Relaxed structures: VSiC2

Films of VSiC2 with (11-20) faces were cut to different thicknesses. Each has the bulk's composition, and bare surfaces. Indices refer to the conventional cell of the ordered crystal (P3m1). The in-plane lattice was held at the bulk's, and all atoms relaxed.

The (11-20) surface of VSiC2 (P3m1), 4.7 Å film, relaxed in PBE:
24
Lattice="10.4212 0 0 0 5.4167 0 0 0 16.1273" pbc="T T F"
C 0.039 0.943 6.402
C 5.23 0.845 6.475
C 2.702 4.454 6.468
C 7.84 2.624 6.584
V 9.685 2.638 6.607
V 1.906 0.753 6.73
Si 6.999 1.035 6.746
Si 4.483 4.644 6.728
V 9.918 0.15 8.064
Si 4.648 1.76 8.064
C 2.772 1.883 8.064
C 5.283 3.552 8.064
Si 7.205 3.605 8.064
V 1.926 3.706 8.064
C 10.391 3.675 8.064
C 7.814 5.381 8.064
V 1.906 0.753 9.397
Si 6.999 1.035 9.381
Si 4.483 4.644 9.4
C 7.84 2.624 9.543
V 9.685 2.638 9.52
C 5.23 0.845 9.652
C 0.039 0.943 9.726
C 2.702 4.454 9.659

The (11-20) surface of VSiC2 (P3m1), 6.3 Å film, relaxed in PBE:
32
Lattice="10.4212 0 0 0 5.4167 0 0 0 17.691" pbc="T T F"
C 0.015 0.885 6.426
C 5.225 0.864 6.512
V 9.721 2.613 6.542
C 2.709 4.451 6.478
C 7.863 2.598 6.628
V 1.898 0.739 6.704
Si 6.989 1.038 6.794
Si 4.462 4.675 6.806
V 9.838 0.072 8.039
Si 4.611 1.817 7.994
C 2.74 1.859 8.023
C 10.386 3.63 7.992
C 7.783 5.382 8.044
C 5.268 3.588 8.066
Si 7.198 3.604 8.05
V 1.914 3.714 8.08
C 5.268 0.879 9.625
Si 7.198 0.895 9.641
V 1.914 1.006 9.611
C 7.783 2.674 9.647
C 10.386 0.922 9.699
V 9.838 2.78 9.652
Si 4.611 4.526 9.697
C 2.74 4.567 9.668
Si 4.462 1.966 10.885
Si 6.989 3.746 10.897
V 1.898 3.447 10.987
C 7.863 5.306 11.063
V 9.721 5.321 11.149
C 2.709 1.743 11.213
C 5.225 3.572 11.179
C 0.015 3.594 11.265

The (11-20) surface of VSiC2 (P3m1), 7.8 Å film, relaxed in PBE:
40
Lattice="10.4212 0 0 0 5.4167 0 0 0 19.2547" pbc="T T F"
C 10.417 0.898 6.397
C 5.226 0.884 6.528
V 9.726 2.627 6.531
C 2.716 4.457 6.46
C 7.869 2.614 6.63
V 1.873 0.714 6.739
Si 6.99 1.057 6.809
Si 4.463 4.698 6.793
V 9.865 0.04 8.007
Si 4.596 1.819 8.041
V 1.943 3.649 8.044
C 10.406 3.596 8.023
C 2.714 1.841 8.066
C 5.268 3.595 8.058
Si 7.193 3.619 8.056
C 7.79 5.393 8.065
V 1.881 0.838 9.627
C 5.228 0.926 9.627
Si 7.173 0.911 9.627
C 10.366 0.956 9.627
C 7.719 2.721 9.627
V 9.72 2.75 9.627
C 2.763 4.48 9.627
Si 4.644 4.53 9.627
V 9.865 0.04 11.248
C 2.714 1.841 11.189
Si 4.596 1.819 11.214
V 1.943 3.649 11.21
C 5.268 3.595 11.197
Si 7.193 3.619 11.199
C 10.406 3.596 11.231
C 7.79 5.393 11.19
Si 6.99 1.057 12.446
V 1.873 0.714 12.516
Si 4.463 4.698 12.461
C 7.869 2.614 12.625
C 5.226 0.884 12.727
V 9.726 2.627 12.724
C 2.716 4.457 12.794
C 10.417 0.898 12.857
